Crystal record: Sc3PdAl3Si2 (P-62m)

Sc3PdAl3Si2 was modelled from Sc3NiAl3Si2 (P-62m) by replacing Ni by Pd.

Method
Our DFT code relaxed the cell in r2SCAN, with our DFT code's soft PAW datasets, plane waves to 500 eV, Gaussian smearing of 0.1 eV. A copy was also relaxed with PBEsol (our DFT code).

Computing times, on virtual CPUs of a shared AMD EPYC server
Method | k-points | One run
r2SCAN (our DFT code) | 6×6×8 | 55 s on 1 CPU
PBEsol (our DFT code) | 6×6×8 | 36 s on 1 CPU
rSCAN (GPAW) | 6×6×8 | not given
HSE06 (our DFT code) | 6×6×8 | 71 s on 6 CPUs
One run is the wall time to compute the 9-atom cell from scratch, at fixed geometry with those k-points, plus any analysis of its bands, orbitals and charges, which differs between methods.

The resistivity is only the part that phonons cause in a perfect, ordered crystal, by the Boltzmann equation with harmonic phonons and no thermal expansion. In tests, half of 74 compounds measured 1.1 to 2 times r2SCAN's value, or 1.2 to 2.1 times PBEsol's, in part from their defects. A quarter measured more, carbides often several times as much, and a few about a third less than was computed. The mean over directions is the inverse of the mean conductivity, and is near a polycrystal's value.

Structure
The crystal is hexagonal (P-62m). Its primitive cell in extended XYZ format, in Å:
9
Lattice="6.6068 0 0 -3.3034 5.7216 0 0 0 4.0626" pbc="T T T"
Al -0.803 1.391 2.031
Al 1.606 0 2.031
Al 2.5 4.331 2.031
Si 3.303 1.907 2.031
Si 0 3.814 2.031
Sc -1.913 3.313 0
Sc 3.825 0 0
Sc 1.391 2.409 0
Pd 0 0 0

Properties
Property | r2SCAN | PBEsol
Formation energy (eV/atom) | −0.846 | −0.836
Volume per atom (Å³) | 17.06 | 16.78
Resistivity from phonons at 300 K (mean over directions), in μΩ cm | 40.8 | 38.5
Bulk modulus (GPa) | n/a | 115

It has no band gap in r2SCAN. It has none in HSE06 either.

Stability
At 0 K, r2SCAN finds no imaginary vibration in a supercell of 108 atoms.